SnPAsO6 (P312)

SnPAsO6 was modelled from PbVAsO6 (P312) by replacing Pb by Sn, then replacing V by P.

How was it computed?
Structure relaxed by r2SCAN in our DFT code. Also run on that structure: PBEsol+SOC (VASP). Relaxed separately: the hybrid HSE06 (our DFT code) and PBEsol (our DFT code).

Computing times, on virtual CPUs of a shared AMD EPYC server
Method | k-points | One run
r2SCAN (our DFT code) | 7×7×7 | 62 s on 1 CPU
PBEsol (our DFT code) | 7×7×7 | 39 s on 1 CPU
PBEsol+SOC (VASP) | 7×7×7 | not given
r2SCAN (our DFT code, second run) | 7×7×7 | 39 s on 1 CPU
HSE06 (our DFT code) | 7×7×7 | 66 s on 4 CPUs
HISS (our DFT code) | 7×7×7 | 79 s on 4 CPUs
One run is the wall time to compute the 9-atom cell from scratch, at fixed geometry with those k-points, plus any analysis of its bands, orbitals and charges, which differs between methods.

The cell's proportions changed by 27% as it relaxed. The formation energy's elemental references include orthorhombic P.

Where are the atoms?
The crystal is trigonal (P312). Its primitive cell in extended XYZ format, in Å:
9
Lattice="4.721 0 0 -2.3605 4.0885 0 0 0 5.4408" pbc="T T T"
O -0.557 4.016 3.708
O -0.839 1.598 3.708
O 1.396 2.563 3.708
O -1.396 2.563 1.732
O 0.557 4.016 1.732
O 0.839 1.598 1.732
P 0 2.726 2.72
As 2.36 1.363 2.72
Sn 0 0 0

Sn has 6 O at 2.50 Å; As has 6 O at 1.83 Å; P has 6 O at 1.72 Å.

What does the calculation predict?
Property | r2SCAN | HSE06 | PBEsol | PBEsol+SOC
Band gap (eV) | 2.85 | 3.92 | 2.15 | 2.37
Formation energy (eV/atom) | −1.578 | −1.497 | −1.584 | n/a
Volume per atom (Å³) | 11.67 | 11.63 | 11.67 | n/a
Bulk modulus (GPa) | n/a | 144 | 138 | n/a
Harmonic-mean electron mass (m_e) | 0.422 | 0.411 | 0.405 | n/a
Harmonic-mean hole mass (m_e) | 0.55 | 0.53 | 0.55 | n/a
Shear modulus (GPa) | n/a | 67 | 63 | n/a

In r2SCAN the gap is indirect; the valence edge is mainly O p and Sn s; the conduction edge is mainly As s, O p, Sn p and O s.

What is known of its stability?
At 0 K, r2SCAN finds it unstable, with imaginary vibration at the zone centre (down to 41i cm⁻¹), though PBEsol finds no imaginary vibration at the zone centre.